Relaxed structures: AuGaTe2

In AuGaTe2, a fraction x of the Te atoms was replaced by Se. Every composition used one cell of 8 atoms with 4 of these sites, and the atoms and the lattice relaxed.

AuGaTe2 (I-42d), relaxed in vdW-DF3-opt2 (Quantum ESPRESSO):
{"group": "I-42d", "cell": {"a": 6.289, "c": 12.346}, "sites": [["Au", "4a", 0, 0, 0], ["Ga", "4b", 0, 0, 0.5], ["Te", "8d", 0.241, 0.75, 0.625]]}

AuGaTe2 (I-42d), relaxed in optB88-vdW (CP2K):
{"group": "I-42d", "cell": {"a": 6.375, "c": 12.491}, "sites": [["Au", "4a", 0, 0, 0], ["Ga", "4b", 0, 0, 0.5], ["Te", "8d", 0.2409, 0.75, 0.625]]}

Au2Ga2Te3Se (C2), relaxed in vdW-DF3-opt2 (Quantum ESPRESSO):
{"group": "C2", "cell": {"a": 13.515, "b": 6.206, "c": 6.19, "beta": 116.56}, "sites": [["Au", "4c", 0.1201, 0.8901, 0.8684], ["Ga", "4c", 0.1209, 0.3616, 0.3834], ["Se", "2b", 0, 0.1366, 0.5], ["Te", "2a", 0, 0.6074, 0], ["Te", "4c", 0.2475, 0.6263, 0.7384]]}

AuGaTeSe (I212121), unstable to distortion according to a learned potential, relaxed in r2SCAN (our DFT code):
{"group": "I2_12_12_1", "cell": {"a": 6.071, "b": 6.17, "c": 11.676}, "sites": [["Au", "4c", 0, 0.25, 0.6217], ["Ga", "4c", 0, 0.25, 0.1151], ["Se", "4b", 0.25, 0.4755, 0], ["Te", "4a", 0.2363, 0, 0.25]]}

AuGaTeSe (I212121), unstable to distortion according to a learned potential, relaxed in PBEsol (our DFT code):
{"group": "I2_12_12_1", "cell": {"a": 6.014, "b": 6.067, "c": 11.75}, "sites": [["Au", "4c", 0, 0.25, 0.6169], ["Ga", "4c", 0, 0.25, 0.1164], ["Se", "4b", 0.25, 0.4815, 0], ["Te", "4a", 0.2421, 0, 0.25]]}

AuGaTeSe (I212121), unstable to distortion according to a learned potential, relaxed in vdW-DF3-opt2 (Quantum ESPRESSO):
{"group": "I2_12_12_1", "cell": {"a": 6.083, "b": 6.149, "c": 11.822}, "sites": [["Au", "4c", 0, 0.25, 0.6144], ["Ga", "4c", 0, 0.25, 0.1172], ["Se", "4b", 0.25, 0.4781, 0], ["Te", "4a", 0.2418, 0, 0.25]]}

AuGaTeSe (I212121), unstable to distortion according to a learned potential, relaxed in HSE06 (our DFT code):
{"group": "I2_12_12_1", "cell": {"a": 6.065, "b": 6.177, "c": 11.687}, "sites": [["Au", "4c", 0, 0.25, 0.623], ["Ga", "4c", 0, 0.25, 0.1151], ["Se", "4b", 0.25, 0.4733, 0], ["Te", "4a", 0.2343, 0, 0.25]]}

AuGaTeSe (I212121), unstable to distortion according to a learned potential, relaxed in optB88-vdW (CP2K):
{"group": "I2_12_12_1", "cell": {"a": 6.146, "b": 6.234, "c": 11.981}, "sites": [["Au", "4c", 0, 0.25, 0.6128], ["Ga", "4c", 0, 0.25, 0.1182], ["Se", "4b", 0.25, 0.4774, 0], ["Te", "4a", 0.243, 0, 0.25]]}

Au2Ga2TeSe3 (C2), unstable to distortion according to a learned potential, relaxed in PBEsol (our DFT code):
{"group": "C2", "cell": {"a": 12.517, "b": 6.011, "c": 5.96, "beta": 116.37}, "sites": [["Au", "4c", 0.1151, 0.8296, 0.933], ["Ga", "4c", 0.1338, 0.4025, 0.4065], ["Se", "2b", 0, 0.6403, 0.5], ["Se", "4c", 0.2322, 0.1101, 0.7146], ["Te", "2a", 0, 0.1752, 0]]}

Au2Ga2TeSe3 (C2), unstable to distortion according to a learned potential, relaxed in vdW-DF3-opt2 (Quantum ESPRESSO):
{"group": "C2", "cell": {"a": 12.45, "b": 6.097, "c": 6.042, "beta": 116.45}, "sites": [["Au", "4c", 0.1143, 0.8247, 0.9471], ["Ga", "4c", 0.1344, 0.4048, 0.411], ["Se", "2b", 0, 0.6462, 0.5], ["Se", "4c", 0.228, 0.1057, 0.7082], ["Te", "2a", 0, 0.1835, 0]]}

AuGaSe2 (I-42d), unstable to distortion according to a learned potential, relaxed in vdW-DF3-opt2 (Quantum ESPRESSO):
{"group": "I-42d", "cell": {"a": 5.926, "c": 11.325}, "sites": [["Au", "4a", 0, 0, 0], ["Ga", "4b", 0, 0, 0.5], ["Se", "8d", 0.2295, 0.75, 0.625]]}

AuGaSe2 (I-42d), unstable to distortion according to a learned potential, relaxed in optB88-vdW (CP2K):
{"group": "I-42d", "cell": {"a": 5.997, "c": 11.465}, "sites": [["Au", "4a", 0, 0, 0], ["Ga", "4b", 0, 0, 0.5], ["Se", "8d", 0.2297, 0.75, 0.625]]}
